Relaxed structures: WGeSi

One point defect at a time was put into WGeSi: Si vacancy; Ge vacancy; Si-on-Ge antisite. The perfect cell has 27 atoms. Its lattice was held, and the atoms relaxed.

A neutral Si vacancy in WGeSi (I4mm), 27-atom cell, relaxed in PBE (VASP):
{"group": "I4mm", "cell": {"a": 9.86, "c": 8.082}, "sites": [["Ge", "2a", 0, 0, 0.304], ["Ge", "8c", 0.1582, 0.1582, 0.8375], ["Ge", "8d", 0, 0.3345, 0.3345], ["Si", "8c", 0.166, 0.166, 0.5003], ["Si", "8d", 0, 0.3269, 0.0065], ["W", "2a", 0, 0, 0.646], ["W", "8c", 0.174, 0.174, 0.1687], ["W", "8d", 0, 0.335, 0.6637]]}

A neutral Ge vacancy in WGeSi (I4mm), 27-atom cell, relaxed in PBE (VASP):
{"group": "I4mm", "cell": {"a": 9.86, "c": 8.082}, "sites": [["Ge", "8c", 0.1655, 0.1655, 0.5012], ["Ge", "8d", 0, 0.3267, 0.9981], ["Si", "2a", 0, 0, 0.7007], ["Si", "8c", 0.1583, 0.1583, 0.1652], ["Si", "8d", 0, 0.3341, 0.6692], ["W", "2a", 0, 0, 0.338], ["W", "8c", 0.1721, 0.1721, 0.8267], ["W", "8d", 0, 0.3355, 0.3303]]}

A neutral Si-on-Ge antisite in WGeSi (I4mm), 27-atom cell, relaxed in PBE (VASP):
{"group": "I4mm", "cell": {"a": 9.86, "c": 8.082}, "sites": [["Ge", "8c", 0.1667, 0.1667, 0.4987], ["Ge", "8d", 0, 0.3338, 0.9993], ["Si", "2a", 0, 0, 0.6747], ["Si", "2a", 0, 0, 0.9965], ["Si", "8c", 0.1647, 0.1647, 0.1695], ["Si", "8d", 0, 0.3328, 0.6723], ["W", "2a", 0, 0, 0.325], ["W", "8c", 0.1655, 0.1655, 0.8314], ["W", "8d", 0, 0.3331, 0.3299]]}
